Tetragonal Eu2CoIn8 from first principles

The starting structure is that of Pr2CoIn8 (P4/mmm), with Pr replaced by Eu.

Method
VASP relaxed the atoms and the lattice in PBE+U, with PBE PAW potentials (Co, In_d, Eu), a 520 eV cutoff, Gaussian smearing of 0.1 eV, U = 6 eV on Eu f and 4×4×2 k-points along the computed cell's own vectors. The spins are collinear and spin–orbit coupling is left out, so no moment has an orbital part. An atom's moment is the part within a sphere round it, so the atoms' moments needn't add up to the cell's. In a test, a search of spin orders like the one below ended with antiparallel spins for three in four known antiferromagnets, and with parallel ones for seven in eight ferromagnets.

Computing times, on virtual CPUs of a shared Intel Xeon server
Method | k-points | Work | Runs | Total CPU time
PBE+U (VASP) | 4×4×2 | 1 cell of 22 atoms, relaxed | 8 | 55 h
A total includes any relaxation, mostly from another method's geometry, and further runs for band edges, spin states, other properties or references, whose cells and meshes can differ.

The PBE+U formation energy is against the pure elements, each relaxed by the same method, and has no fitted corrections. In a test on known compounds, such values lay typically 0.05 eV per atom from measured enthalpies, and over 0.18 in one case of ten. It doesn't show whether the crystal is stable against other compounds.

Structure
The crystal is tetragonal (P4/mmm). Its 22-atom cell in JSON:
{"lattice_angstrom": [[-4.6928, -4.6928, 0.0], [-4.6928, 4.6928, 0.0], [0.0, 0.0, -12.5711]], "species": ["Co", "Co", "In", "In", "In", "In", "In", "In", "In", "In", "In", "In", "In", "In", "In", "In", "In", "In", "Eu", "Eu", "Eu", "Eu"], "fractional": [[0.0, 0.0, 0.0], [0.5, 0.5, 0.0], [0.75, 0.75, 0.1156], [0.75, 0.25, 0.1156], [0.75, 0.75, 0.8844], [0.75, 0.25, 0.8844], [0.75, 0.75, 0.5], [0.75, 0.25, 0.5], [0.5, 0.0, 0.3042], [0.5, 0.0, 0.6958], [0.25, 0.25, 0.1156], [0.25, 0.75, 0.1156], [0.25, 0.25, 0.8844], [0.25, 0.75, 0.8844], [0.25, 0.25, 0.5], [0.25, 0.75, 0.5], [0.0, 0.5, 0.3042], [0.0, 0.5, 0.6958], [0.0, 0.0, 0.3039], [0.0, 0.0, 0.6961], [0.5, 0.5, 0.3039], [0.5, 0.5, 0.6961]]}

Spin moments in μB, in the same order of atoms:
PBE+U: 0.00 0.00 0.00 0.00 0.00 0.00 0.00 0.00 0.00 0.00 0.00 0.00 0.00 0.00 0.00 0.00 0.00 0.00 6.73 −6.73 −6.73 6.73

Results
Net spin moment of the 22-atom cell: PBE+U gives 0.00 μB
Formation energy: PBE+U gives −0.260 eV/atom
Volume: PBE+U gives 25.17 Å³ per atom

In PBE+U the state given has antiparallel spins that cancel, and no gap or one of under 0.1 eV. Its spins started with sizes of 7 μB on Eu. The cell was doubled to hold this order. The crystal was first relaxed from a start with the spin of Eu opposed to those of the 3d metals, and two other patterns of signs were then tried at that geometry. The lower lay 6 meV per atom of Eu below the first state, so it was relaxed in its turn and is the one given. The first had antiparallel spins that don't cancel, with a net moment of 28.38 μB for this cell. So small a difference leaves the true order open. The relaxation kept the symmetry of the atoms and their starting spins. Any distortions of under 0.02 Å were then averaged out.